Sr3CaAg8 (C2)

This crystal was modelled from CaAg2 (Imma) by replacing 75% of the Ca by Sr in an ordered pattern.

Method
VASP relaxed the cell in r2SCAN, with PBE PAW potentials (Ca_sv, Sr_sv, Ag), a 450 eV cutoff, Gaussian smearing of 0.1 eV. A copy was also relaxed with PBEsol (VASP) and the machine-learned potential PET-OMAD-S.

Computing times, on virtual CPUs of a shared Intel Xeon server
Method | k-points | One run
r2SCAN (VASP) | 6×6×5 | 3 min on 12 CPUs
PBEsol (VASP) | 6×6×5 | 3.8 min on 4 CPUs
PET-OMAD-S | n/a | under 1 s on 1 CPU
One run is the wall time to compute the 12-atom cell from scratch, at fixed geometry with those k-points, plus any analysis of its bands, orbitals and charges, which differs between methods.

The density of states is a broadened average over interpolated bands, and can be 20% or more from the value at the Fermi level itself. The k-mesh alone can make changes of about 3% in the density of states, so its trend here is hardly resolved.

Structure
data_Sr3CaAg8
_symmetry_space_group_name_H-M 'C2'
_symmetry_Int_Tables_number 5
_cell_length_a 8.994
_cell_length_b 8.218
_cell_length_c 8.98
_cell_angle_alpha 90
_cell_angle_beta 115.6
_cell_angle_gamma 90
loop_
_atom_site_label
_atom_site_fract_x
_atom_site_fract_y
_atom_site_fract_z
Sr1 0.2508 0.1714 0.2486
Ca1 0 0.5834 0
Sr2 0 0.0786 0.5
Ag1 0.3482 0.7876 0.1491
Ag2 0.154 0.7868 0.342
Ag3 0.0976 0.4618 0.4003
Ag4 0.4012 0.4613 0.0962

Properties
Method | Formation energy (eV/atom) | Volume per atom (Å³) | Bulk modulus (GPa) | Density of states within 0.4 eV of E_F (states/eV per atom)
r2SCAN | −0.286 | 24.94 | n/a | 0.38
PBEsol | −0.265 | 24.00 | n/a | 0.39
PET-OMAD-S | −0.257 | 23.94 | 49 | n/a

It has no band gap in r2SCAN.

Stability
At 0 K, PET-OMAD-S finds no imaginary vibration in a supercell of 48 atoms. Its r2SCAN energy of mixing from CaAg2 and SrAg2 in the Imma structure is +4 meV/atom.